Orthorhombic CsMnAuF6 from first principles

The starting structure is that of CsCuVF6 (Imma), with V replaced by Mn, and Cu replaced by Au.

Method
VASP relaxed the atoms and the lattice in PBE+U, with PBE PAW potentials (F, Mn_pv, Cs_sv, Au), a 520 eV cutoff, Gaussian smearing of 0.05 eV, U = 3.9 eV on Mn d and 4×4×4 k-points along the computed cell's own vectors. r2SCAN was run once at that geometry, with no U, from the same starting spins. The spins are collinear and spin–orbit coupling is left out, so no moment has an orbital part. An atom's moment is the part within a sphere round it, so the atoms' moments needn't add up to the cell's. In a test, such moments on V to Ni lay typically 0.2 to 0.4 μB from measured ordered moments. In a test, a search of spin orders like the one below ended with antiparallel spins for three in four known antiferromagnets, and with parallel ones for seven in eight ferromagnets.

Computing times, on virtual CPUs of a shared server
Method | k-points | Work | Runs | Total CPU time
PBE+U (VASP) | 4×4×4 | 1 cell of 18 atoms, relaxed | 5 | 11 h
r2SCAN (VASP) | 4×4×4 | 1 cell of 18 atoms, fixed geometry | 1 | 3.4 h
A total includes any relaxation, mostly from another method's geometry, and further runs for band edges, spin states, other properties or references, whose cells and meshes can differ.

A machine-learned potential finds that the relaxed structure, once disturbed, distorts and gains about 55 meV per atom or more. The atoms moved far, or the cell changed much in shape, as it relaxed. So its bonds may not be those of the starting structure. In a metal, r2SCAN tends to overstate moments. The PBE+U formation energy is against the pure elements, each relaxed by the same method but with no U on Mn. It includes the fitted corrections of Wang et al. (2021) that the Materials Project uses: −0.462 eV for each F and −1.668 eV for each Mn. In a test on known compounds, such values lay typically 0.05 eV per atom from measured enthalpies, and over 0.18 in one case of ten. It doesn't show whether the crystal is stable against other compounds.

Structure
The crystal is orthorhombic (Imma). Its 18-atom cell in extended XYZ format, in Å:
18
Lattice="-3.8318 3.9784 5.3201 3.8318 -3.9784 5.3201 3.8318 3.9784 -5.3201" pbc="T T T"
F 3.832 -1.989 5.089
F 0 1.989 7.098
F 2.508 0.148 3.995
F -2.508 3.831 3.995
F 1.323 4.126 -1.325
F 2.508 3.831 3.995
F 0 5.968 0.231
F 3.832 1.989 -1.778
F 1.323 3.831 1.325
F 6.34 0.148 1.325
F 2.508 -0.148 6.645
F 1.323 0.148 1.325
Mn 0 0 0
Mn 0 3.978 0
Cs 3.832 1.989 1.579
Cs 0 1.989 3.741
Au 1.916 1.989 -2.66
Au 1.916 -1.989 2.66

Spin moments in μB, in the same order of atoms:
PBE+U: −0.01 0.01 −0.01 −0.01 −0.01 −0.01 −0.01 0.01 −0.01 −0.01 −0.01 −0.01 3.63 3.63 0.00 0.00 0.04 0.04
r2SCAN: 0.02 0.00 0.01 0.01 0.01 0.01 0.02 0.00 0.01 0.01 0.01 0.01 3.42 3.42 0.00 0.00 0.02 0.02

Results
Property | Method and value
Net spin moment of the 18-atom cell | PBE+U gives 7.41 μB, r2SCAN gives 7.17 μB
Formation energy | PBE+U gives −2.319 eV/atom
Volume | PBE+U gives 18.02 Å³ per atom

In PBE+U the state given has parallel spins, and no gap or one of under 0.1 eV. Its spins started with sizes of 5 μB on Mn. The crystal was first relaxed from a start with parallel spins, and one other pattern of signs was then tried at that geometry. The first state is the one given. The other had antiparallel spins that cancel, and lay 157 meV per atom of Mn above it. An order that wasn't tried may lie lower. The relaxation kept the symmetry of the atoms and their starting spins. Any distortions of under 0.02 Å were then averaged out.